Relaxed structures: Ga4PAs3

In Ga4PAs3, every Ga atom was replaced by Al or In. Each began in the structure of Ga4PAs3, and the atoms and the lattice relaxed within its symmetry.

Ga4PAs3 (Cm), relaxed in LAK (VASP):
{"group": "Cm", "cell": {"a": 14.971, "b": 4.019, "c": 6.959, "beta": 117.7}, "sites": [["As", "2a", 0.1858, 0.5, 0.3524], ["As", "2a", 0.188, 0, 0.8553], ["As", "2a", 0.4369, 0, 0.7692], ["Ga", "2a", 0.2497, 0, 0.5832], ["Ga", "2a", 0.2541, 0.5, 0.0885], ["Ga", "2a", 0.4973, 0, 0.17], ["Ga", "2a", 0.499, 0.5, 0.6588], ["P", "2a", 0.4372, 0.5, 0.2706]]}

Ga4PAs3 (Cm), relaxed in LDA (SIESTA):
{"group": "Cm", "cell": {"a": 14.646, "b": 3.935, "c": 6.811, "beta": 117.7}, "sites": [["As", "2a", 0.1852, 0.5, 0.0188], ["As", "2a", 0.1883, 0, 0.5211], ["As", "2a", 0.4372, 0, 0.1048], ["Ga", "2a", 0.2498, 0, 0.9173], ["Ga", "2a", 0.254, 0.5, 0.4195], ["Ga", "2a", 0.4966, 0, 0.8239], ["Ga", "2a", 0.4997, 0.5, 0.3394], ["P", "2a", 0.4372, 0.5, 0.6032]]}

Al4PAs3 (Cm), relaxed in r2SCAN (VASP):
{"group": "Cm", "cell": {"a": 14.749, "b": 3.969, "c": 6.872, "beta": 117.76}, "sites": [["Al", "2a", 0.2497, 0, 0.9171], ["Al", "2a", 0.2538, 0.5, 0.4196], ["Al", "2a", 0.4966, 0, 0.8242], ["Al", "2a", 0.4995, 0.5, 0.3387], ["As", "2a", 0.1853, 0.5, 0.0191], ["As", "2a", 0.1884, 0, 0.5211], ["As", "2a", 0.4373, 0, 0.1047], ["P", "2a", 0.4374, 0.5, 0.6035]]}

Al4PAs3 (Cm), relaxed in LAK (VASP):
{"group": "Cm", "cell": {"a": 14.88, "b": 4.001, "c": 6.929, "beta": 117.75}, "sites": [["Al", "2a", 0.2497, 0, 0.9169], ["Al", "2a", 0.2542, 0.5, 0.42], ["Al", "2a", 0.4966, 0, 0.8237], ["Al", "2a", 0.4993, 0.5, 0.3392], ["As", "2a", 0.1854, 0.5, 0.0191], ["As", "2a", 0.1883, 0, 0.521], ["As", "2a", 0.4372, 0, 0.1046], ["P", "2a", 0.4373, 0.5, 0.6035]]}

Al4PAs3 (Cm), relaxed in LDA (SIESTA):
{"group": "Cm", "cell": {"a": 14.676, "b": 3.95, "c": 6.838, "beta": 117.76}, "sites": [["Al", "2a", 0.2498, 0, 0.9173], ["Al", "2a", 0.2538, 0.5, 0.4194], ["Al", "2a", 0.4965, 0, 0.8241], ["Al", "2a", 0.4996, 0.5, 0.3389], ["As", "2a", 0.1852, 0.5, 0.0189], ["As", "2a", 0.1884, 0, 0.5211], ["As", "2a", 0.4374, 0, 0.1049], ["P", "2a", 0.4374, 0.5, 0.6035]]}

In4PAs3 (Cm), relaxed in LAK (VASP):
{"group": "Cm", "cell": {"a": 16.125, "b": 4.346, "c": 7.514, "beta": 117.7}, "sites": [["As", "2a", 0.1853, 0.5, 0.0172], ["As", "2a", 0.1884, 0, 0.5214], ["As", "2a", 0.4382, 0, 0.1067], ["In", "2a", 0.251, 0, 0.9177], ["In", "2a", 0.2524, 0.5, 0.4168], ["In", "2a", 0.4964, 0, 0.8236], ["In", "2a", 0.5, 0.5, 0.3411], ["P", "2a", 0.4363, 0.5, 0.6035]]}

In4PAs3 (Cm), relaxed in LDA (SIESTA):
{"group": "Cm", "cell": {"a": 15.717, "b": 4.233, "c": 7.328, "beta": 117.79}, "sites": [["As", "2a", 0.1853, 0.5, 0.0191], ["As", "2a", 0.1883, 0, 0.5209], ["As", "2a", 0.4374, 0, 0.1047], ["In", "2a", 0.2497, 0, 0.9172], ["In", "2a", 0.2536, 0.5, 0.4192], ["In", "2a", 0.4967, 0, 0.8246], ["In", "2a", 0.4996, 0.5, 0.3386], ["P", "2a", 0.4374, 0.5, 0.6037]]}

Al4PAs3 (Cm), held on the lattice of Ga4PAs3, relaxed in r2SCAN (VASP):
{"group": "Cm", "cell": {"a": 14.732, "b": 3.955, "c": 6.848, "beta": 117.68}, "sites": [["Al", "2a", 0.2498, 0, 0.9173], ["Al", "2a", 0.254, 0.5, 0.4197], ["Al", "2a", 0.4967, 0, 0.8243], ["Al", "2a", 0.4996, 0.5, 0.3389], ["As", "2a", 0.1852, 0.5, 0.019], ["As", "2a", 0.1882, 0, 0.5209], ["As", "2a", 0.4372, 0, 0.1046], ["P", "2a", 0.4373, 0.5, 0.6034]]}

Al4PAs3 (Cm), held on the lattice of Ga4PAs3, relaxed in PBEsol (VASP):
{"group": "Cm", "cell": {"a": 14.705, "b": 3.95, "c": 6.838, "beta": 117.7}, "sites": [["Al", "2a", 0.2498, 0, 0.9174], ["Al", "2a", 0.2542, 0.5, 0.4196], ["Al", "2a", 0.4963, 0, 0.8237], ["Al", "2a", 0.4997, 0.5, 0.3393], ["As", "2a", 0.1849, 0.5, 0.0187], ["As", "2a", 0.1884, 0, 0.5209], ["As", "2a", 0.4373, 0, 0.1048], ["P", "2a", 0.4374, 0.5, 0.6035]]}

Al4PAs3 (Cm), held on the lattice of Ga4PAs3, relaxed in LAK (VASP):
{"group": "Cm", "cell": {"a": 14.967, "b": 4.02, "c": 6.959, "beta": 117.67}, "sites": [["Al", "2a", 0.2497, 0, 0.5824], ["Al", "2a", 0.2542, 0.5, 0.0884], ["Al", "2a", 0.4966, 0, 0.1694], ["Al", "2a", 0.4994, 0.5, 0.6595], ["As", "2a", 0.1853, 0.5, 0.3518], ["As", "2a", 0.1884, 0, 0.8557], ["As", "2a", 0.4371, 0, 0.7696], ["P", "2a", 0.4373, 0.5, 0.2712]]}

Al4PAs3 (Cm), held on the lattice of Ga4PAs3, relaxed in LDA (SIESTA):
{"group": "Cm", "cell": {"a": 14.647, "b": 3.935, "c": 6.811, "beta": 117.7}, "sites": [["Al", "2a", 0.2499, 0, 0.9174], ["Al", "2a", 0.2539, 0.5, 0.4194], ["Al", "2a", 0.4966, 0, 0.8241], ["Al", "2a", 0.4997, 0.5, 0.3391], ["As", "2a", 0.1851, 0.5, 0.0188], ["As", "2a", 0.1883, 0, 0.5209], ["As", "2a", 0.4373, 0, 0.1048], ["P", "2a", 0.4373, 0.5, 0.6034]]}
